Orthorhombic RbTlCu2I4 from first principles

This crystal was modelled from RbTlAu2I4 (I222) by replacing Au by Cu.

The geometry is from HSE06 (our DFT code, 420 eV cutoff) under symmetry constraints. Values from r2SCAN (our DFT code) and the machine-learned potential SevenNet-0 follow a separate relaxation.

Computing times, on virtual CPUs of a shared AMD EPYC server
Method | k-points | One run
HSE06 (our DFT code) | 5×5×5 | 65 s on 8 CPUs
r2SCAN (our DFT code) | 5×5×5 | 1.9 min on 1 CPU
r2SCAN0 (our DFT code) | 2×2×2 | 72 s on 1 CPU
G0W0@r2SCAN (VASP) | 2×2×2 | not given
evGW0@r2SCAN (VASP) | 2×2×2 | not given
SevenNet-0 | n/a | under 1 s on 1 CPU
One run is the wall time to compute the 8-atom cell from scratch, at fixed geometry with those k-points, plus any analysis of its bands, orbitals and charges, which differs between methods. Semilocal runs correct the energies, forces and stresses of r2SCAN0 (our DFT code) for a coarse k-mesh, and a single run's time leaves them out.

A machine-learned potential finds that this structure, once disturbed, distorts and gains at least 7 meV per atom. Spin-orbit coupling is left out of the properties listed below, though the crystal holds I and Tl. The formation energy's elemental references include the I2 molecule.

Band gap (eV): HSE06 gives 3.83, r2SCAN gives 2.77
Formation energy (eV/atom): HSE06 gives −0.795, r2SCAN gives −0.783, SevenNet-0 gives −0.688
Volume per atom (Å³): HSE06 gives 41.99, r2SCAN gives 39.13, SevenNet-0 gives 44.28
Harmonic-mean electron mass (m_e): r2SCAN gives 3.080

The self-consistent evGW0@r2SCAN in the program VASP gives a band gap of 4.15 eV.

At 0 K, HSE06 finds no imaginary vibration at the zone centre, though PBEsol in our DFT code finds almost no stiffness against one strain.

The crystal is orthorhombic (I222). Its primitive cell in JSON:
{"lattice_angstrom": [[-4.2259, 4.4192, 4.4969], [4.2259, -4.4192, 4.4969], [4.2259, 4.4192, -4.4969]], "species": ["Rb", "I", "I", "I", "I", "Cu", "Cu", "Tl"], "fractional": [[0.0, 0.0, 0.0], [0.1111, 0.0059, 0.5168], [0.4891, 0.5943, 0.4832], [0.8889, 0.4057, 0.8948], [0.5109, 0.9941, 0.1052], [0.6593, 0.1593, 0.5], [0.3407, 0.8407, 0.5], [0.5, 0.5, 0.0]]}